Relaxed structures: Sc3Ge4

One point defect at a time was put into Sc3Ge4: Sc vacancy (7-fold site); Ge-on-Sc antisite (8-fold site); Ge vacancy (next to 3 Ge and 6 Sc). The perfect cell has 42 atoms. Its lattice was held, and the atoms relaxed.

Sc3Ge4 (Cmcm), relaxed in r2SCAN+rVV10:
{"group": "Cmcm", "cell": {"a": 3.823, "b": 10.105, "c": 13.612}, "sites": [["Ge", "4a", 0, 0, 0], ["Ge", "4c", 0, 0.2121, 0.75], ["Ge", "8f", 0, 0.3751, 0.6086], ["Sc", "4c", 0, 0.0557, 0.25], ["Sc", "8f", 0, 0.3348, 0.0975]]}

A neutral Sc vacancy (7-fold site) in Sc3Ge4 (Cmcm), 42-atom cell, relaxed in r2SCAN:
{"group": "Amm2", "cell": {"a": 13.652, "b": 11.511, "c": 10.134}, "sites": [["Ge", "2a", 0, 0, 0.1451], ["Ge", "2b", 0.5, 0, 0.5473], ["Ge", "4c", 0.1305, 0, 0.9641], ["Ge", "4c", 0.27, 0, 0.3037], ["Ge", "4c", 0.3549, 0, 0.7081], ["Ge", "4d", 0, 0.1735, 0.6157], ["Ge", "4e", 0.5, 0.1616, 0.0427], ["Ge", "8f", 0.1388, 0.1483, 0.4515], ["Ge", "8f", 0.2298, 0.1679, 0.8587], ["Ge", "8f", 0.3596, 0.1783, 0.2073], ["Sc", "2b", 0.5, 0, 0.2761], ["Sc", "4c", 0.1491, 0, 0.6722], ["Sc", "4c", 0.3439, 0, 0.9997], ["Sc", "4d", 0, 0.1747, 0.8837], ["Sc", "4e", 0.5, 0.162, 0.7748], ["Sc", "8f", 0.1539, 0.1689, 0.1663], ["Sc", "8f", 0.3475, 0.1648, 0.4948]]}

A neutral Sc vacancy (7-fold site) in Sc3Ge4 (Cmcm), 42-atom cell, relaxed in PBEsol:
{"group": "Amm2", "cell": {"a": 13.555, "b": 11.371, "c": 10.063}, "sites": [["Ge", "2a", 0, 0, 0.1601], ["Ge", "2b", 0.5, 0, 0.5497], ["Ge", "4c", 0.127, 0, 0.966], ["Ge", "4c", 0.2709, 0, 0.3017], ["Ge", "4c", 0.3522, 0, 0.712], ["Ge", "4d", 0, 0.173, 0.6132], ["Ge", "4e", 0.5, 0.1616, 0.044], ["Ge", "8f", 0.1382, 0.1417, 0.447], ["Ge", "8f", 0.2308, 0.1678, 0.8569], ["Ge", "8f", 0.3594, 0.1812, 0.2089], ["Sc", "2b", 0.5, 0, 0.2782], ["Sc", "4c", 0.1478, 0, 0.6732], ["Sc", "4c", 0.3429, 0, 0.0029], ["Sc", "4d", 0, 0.1774, 0.8808], ["Sc", "4e", 0.5, 0.1604, 0.7783], ["Sc", "8f", 0.1547, 0.1707, 0.1625], ["Sc", "8f", 0.3481, 0.164, 0.4949]]}

A neutral Sc vacancy (7-fold site) in Sc3Ge4 (Cmcm), 42-atom cell, relaxed in r2SCAN+rVV10:
{"group": "Amm2", "cell": {"a": 13.612, "b": 11.469, "c": 10.105}, "sites": [["Ge", "2a", 0, 0, 0.1478], ["Ge", "2b", 0.5, 0, 0.5477], ["Ge", "4c", 0.1299, 0, 0.9645], ["Ge", "4c", 0.2703, 0, 0.3031], ["Ge", "4c", 0.3543, 0, 0.7088], ["Ge", "4d", 0, 0.1732, 0.6151], ["Ge", "4e", 0.5, 0.1616, 0.043], ["Ge", "8f", 0.1386, 0.1468, 0.4506], ["Ge", "8f", 0.23, 0.168, 0.8585], ["Ge", "8f", 0.3595, 0.1788, 0.2076], ["Sc", "2b", 0.5, 0, 0.2766], ["Sc", "4c", 0.1489, 0, 0.6725], ["Sc", "4c", 0.3438, 0, 0.0003], ["Sc", "4d", 0, 0.1752, 0.8831], ["Sc", "4e", 0.5, 0.1617, 0.7756], ["Sc", "8f", 0.1539, 0.1693, 0.1656], ["Sc", "8f", 0.3477, 0.1646, 0.4948]]}

A neutral Ge-on-Sc antisite (8-fold site) in Sc3Ge4 (Cmcm), 42-atom cell, relaxed in r2SCAN:
42
Lattice="5.7555 5.0671 0 -5.7555 5.0671 0 0 0 13.652" pbc="T T T"
Ge 0.018 0.186 0.19
Ge -1.937 5.253 0.19
Ge 1.919 8.175 1.009
Sc 0.01 3.434 1.314
Sc 3.827 3.434 1.314
Ge 0.053 6.347 1.471
Ge 3.784 6.347 1.471
Ge -3.837 6.408 1.566
Sc -0.012 0.563 3.414
Ge 1.919 3.042 3.435
Sc -1.906 5.63 3.414
Sc 1.919 5.733 3.432
Ge -1.86 2.897 3.451
Ge -0.059 7.964 3.451
Ge -3.837 6.358 5.288
Ge 0.047 6.348 5.369
Ge 3.79 6.348 5.369
Sc -3.837 3.414 5.5
Sc 0.023 3.41 5.533
Sc 3.814 3.41 5.533
Ge 0.001 0.11 6.713
Ge -1.92 5.178 6.713
Ge 1.919 4.837 7.097
Sc -3.837 6.737 8.128
Sc -0.009 6.704 8.184
Sc 3.846 6.704 8.184
Ge -3.837 3.782 8.289
Ge -0.083 3.782 8.336
Ge 3.92 3.782 8.336
Ge 0.057 2.119 10.25
Sc -1.945 4.478 10.23
Ge -1.975 7.186 10.25
Ge 1.919 7.208 10.226
Sc 0.027 9.545 10.23
Sc 1.919 4.484 10.252
Ge -3.837 3.822 12.15
Ge -0.119 3.792 12.163
Ge 3.956 3.792 12.163
Sc 0.005 6.707 12.272
Sc 3.832 6.707 12.272
Sc 1.919 1.709 12.372
Ge 1.919 4.819 13.344

A neutral Ge-on-Sc antisite (8-fold site) in Sc3Ge4 (Cmcm), 42-atom cell, relaxed in PBEsol:
42
Lattice="5.6854 5.0317 0 -5.6854 5.0317 0 0 0 13.5549" pbc="T T T"
Ge 0.018 0.058 0.017
Ge -1.914 5.09 0.017
Sc 0.004 3.373 1.302
Sc 3.786 3.373 1.302
Ge 0.005 6.265 1.437
Ge 3.785 6.265 1.437
Ge 1.895 8.271 1.403
Ge -3.79 6.335 1.479
Sc 0.001 0.525 3.372
Ge -1.838 2.854 3.417
Ge 1.895 2.951 3.399
Sc -1.896 5.557 3.372
Sc 1.895 5.626 3.377
Ge -0.057 7.886 3.417
Ge -3.79 6.28 5.27
Ge 0.036 6.263 5.325
Ge 3.754 6.263 5.325
Sc -3.79 3.361 5.459
Sc 0.014 3.356 5.481
Sc 3.776 3.356 5.481
Ge 0.003 0.048 6.73
Ge -1.898 5.08 6.73
Ge 1.895 4.908 6.922
Sc 1.895 1.686 8.078
Sc -0.003 6.691 8.119
Sc 3.793 6.691 8.119
Ge -3.79 3.794 8.226
Ge -0.055 3.784 8.267
Ge 3.845 3.784 8.267
Ge 0.034 2.137 10.168
Sc -1.923 4.489 10.174
Sc 1.895 4.494 10.162
Ge -1.929 7.169 10.168
Ge 1.895 7.196 10.155
Sc 0.027 9.521 10.174
Ge -3.79 3.805 12.128
Ge -0.054 3.794 12.075
Ge 3.845 3.794 12.075
Sc 0.008 6.707 12.194
Sc 3.782 6.707 12.194
Sc 1.895 1.714 12.258
Ge 1.895 4.937 13.403

A neutral Ge-on-Sc antisite (8-fold site) in Sc3Ge4 (Cmcm), 42-atom cell, relaxed in r2SCAN+rVV10:
42
Lattice="5.7345 5.0527 0 -5.7345 5.0527 0 0 0 13.6116" pbc="T T T"
Ge 0.018 0.164 0.159
Ge -1.93 5.217 0.159
Ge 1.912 8.166 1.057
Sc 0.007 3.415 1.311
Sc 3.816 3.415 1.311
Ge 0.047 6.317 1.465
Ge 3.776 6.317 1.465
Ge -3.823 6.382 1.547
Sc -0.008 0.553 3.4
Ge -1.86 2.883 3.437
Ge 1.912 3.017 3.423
Sc -1.904 5.606 3.4
Sc 1.912 5.701 3.421
Ge -0.052 7.935 3.437
Ge -3.823 6.334 5.279
Ge 0.042 6.323 5.353
Ge 3.781 6.323 5.353
Sc -3.823 3.398 5.486
Sc 0.021 3.395 5.513
Sc 3.802 3.395 5.513
Ge 0.002 0.094 6.712
Ge -1.913 5.147 6.712
Ge 1.912 4.853 7.044
Sc -3.823 6.723 8.107
Sc -0.009 6.694 8.16
Sc 3.832 6.694 8.16
Ge -3.823 3.779 8.264
Ge -0.073 3.778 8.308
Ge 3.896 3.778 8.308
Ge 0.052 2.123 10.219
Sc -1.937 4.477 10.2
Sc 1.912 4.481 10.221
Ge -1.963 7.175 10.219
Ge 1.912 7.196 10.198
Sc 0.025 9.53 10.2
Ge -3.823 3.823 12.124
Ge -0.112 3.788 12.127
Ge 3.935 3.788 12.127
Sc 0.008 6.698 12.239
Sc 3.815 6.698 12.239
Sc 1.912 1.71 12.33
Ge 1.912 4.826 13.329

A neutral Ge vacancy (next to 3 Ge and 6 Sc) in Sc3Ge4 (Cmcm), 42-atom cell, relaxed in r2SCAN:
41
Lattice="5.7555 5.0671 0 -5.7555 5.0671 0 0 0 13.652" pbc="T T T"
Ge 1.919 5.228 0.171
Sc -3.837 3.397 1.26
Sc -0.017 3.434 1.341
Sc 3.854 3.434 1.341
Ge -3.837 6.379 1.41
Ge -0.052 6.366 1.482
Ge 3.889 6.366 1.482
Sc 0.052 0.608 3.339
Sc -1.97 5.676 3.339
Ge 1.919 2.94 3.416
Ge -1.987 2.952 3.442
Sc 1.919 5.685 3.437
Ge 0.068 8.019 3.442
Ge -3.837 6.374 5.342
Ge -0.265 6.33 5.355
Ge 4.102 6.33 5.355
Sc -3.837 3.456 5.539
Sc 0.004 3.492 5.485
Sc 3.833 3.492 5.485
Ge 1.919 5.565 6.419
Ge -2.027 4.554 7.383
Ge 0.109 9.621 7.383
Sc -1.879 1.675 8.14
Sc -3.837 6.665 8.121
Sc -0.039 6.743 8.14
Ge 0.198 3.813 8.275
Ge 3.639 3.813 8.275
Ge 1.919 7.262 10.106
Ge -0.02 2.138 10.227
Sc -1.856 4.466 10.217
Ge -1.898 7.205 10.227
Sc -0.063 9.534 10.217
Sc 1.919 4.525 10.324
Ge -3.837 3.789 12.058
Ge 0.043 3.774 12.184
Ge 3.794 3.774 12.184
Sc -3.837 6.698 12.256
Sc 0.041 6.729 12.285
Sc 3.796 6.729 12.285
Ge -1.913 4.991 13.521
Ge -0.005 10.058 13.521

A neutral Ge vacancy (next to 3 Ge and 6 Sc) in Sc3Ge4 (Cmcm), 42-atom cell, relaxed in PBEsol:
41
Lattice="5.6854 5.0317 0 -5.6854 5.0317 0 0 0 13.5549" pbc="T T T"
Ge 1.895 5.084 0.061
Sc -3.79 3.36 1.265
Sc -0.022 3.382 1.338
Sc 3.812 3.382 1.338
Ge -3.79 6.314 1.403
Ge -0.014 6.29 1.468
Ge 3.805 6.29 1.468
Sc 0.049 0.549 3.313
Sc -1.944 5.581 3.313
Ge -1.949 2.887 3.417
Ge 1.895 2.88 3.397
Sc 1.895 5.597 3.444
Ge 0.053 7.919 3.417
Ge -3.79 6.246 5.343
Ge -0.289 6.231 5.349
Ge 4.079 6.231 5.349
Sc 0.017 3.421 5.448
Sc 3.773 3.421 5.448
Sc 1.895 8.382 5.477
Ge 1.895 5.45 6.436
Ge -2.001 4.617 7.224
Ge 0.106 9.649 7.224
Sc -1.842 1.699 8.092
Sc -3.79 6.656 8.094
Sc -0.054 6.73 8.092
Ge 0.203 3.83 8.214
Ge 3.587 3.83 8.214
Ge 1.895 7.28 10.009
Sc -1.849 4.48 10.121
Sc -0.047 9.512 10.121
Ge -0.012 2.154 10.154
Ge -1.883 7.186 10.154
Sc 1.895 4.55 10.259
Ge -3.79 3.798 11.996
Ge 0.008 3.778 12.096
Ge 3.783 3.778 12.096
Sc -3.79 6.691 12.173
Sc 0.04 6.712 12.192
Sc 3.75 6.712 12.192
Ge -1.892 5.02 13.486
Ge -0.003 10.052 13.486

A neutral Ge vacancy (next to 3 Ge and 6 Sc) in Sc3Ge4 (Cmcm), 42-atom cell, relaxed in r2SCAN+rVV10:
41
Lattice="5.7345 5.0527 0 -5.7345 5.0527 0 0 0 13.6116" pbc="T T T"
Ge 1.912 5.193 0.149
Sc -3.823 3.385 1.26
Sc -0.018 3.419 1.339
Sc 3.841 3.419 1.339
Ge -3.823 6.357 1.405
Ge -0.045 6.343 1.476
Ge 3.868 6.343 1.476
Sc 0.051 0.594 3.327
Sc -1.963 5.647 3.327
Ge -1.977 2.934 3.432
Ge 1.912 2.924 3.407
Sc 1.912 5.659 3.431
Ge 0.066 7.986 3.432
Ge -3.823 6.34 5.332
Ge -0.273 6.3 5.347
Ge 4.096 6.3 5.347
Sc -3.823 3.432 5.517
Sc 0.006 3.474 5.468
Sc 3.817 3.474 5.468
Ge 1.912 5.538 6.409
Ge -2.019 4.554 7.346
Ge 0.107 9.607 7.346
Sc -1.871 1.678 8.118
Sc -3.823 6.65 8.103
Sc -0.041 6.73 8.118
Ge 0.2 3.811 8.25
Ge 3.623 3.811 8.25
Ge 1.912 7.257 10.071
Ge -0.019 2.138 10.197
Sc -1.853 4.463 10.183
Ge -1.893 7.191 10.197
Sc -0.059 9.516 10.183
Sc 1.912 4.526 10.296
Ge -3.823 3.785 12.028
Ge 0.037 3.769 12.149
Ge 3.786 3.769 12.149
Sc -3.823 6.686 12.22
Sc 0.039 6.716 12.247
Sc 3.784 6.716 12.247
Ge -1.907 4.989 13.493
Ge -0.005 10.042 13.493
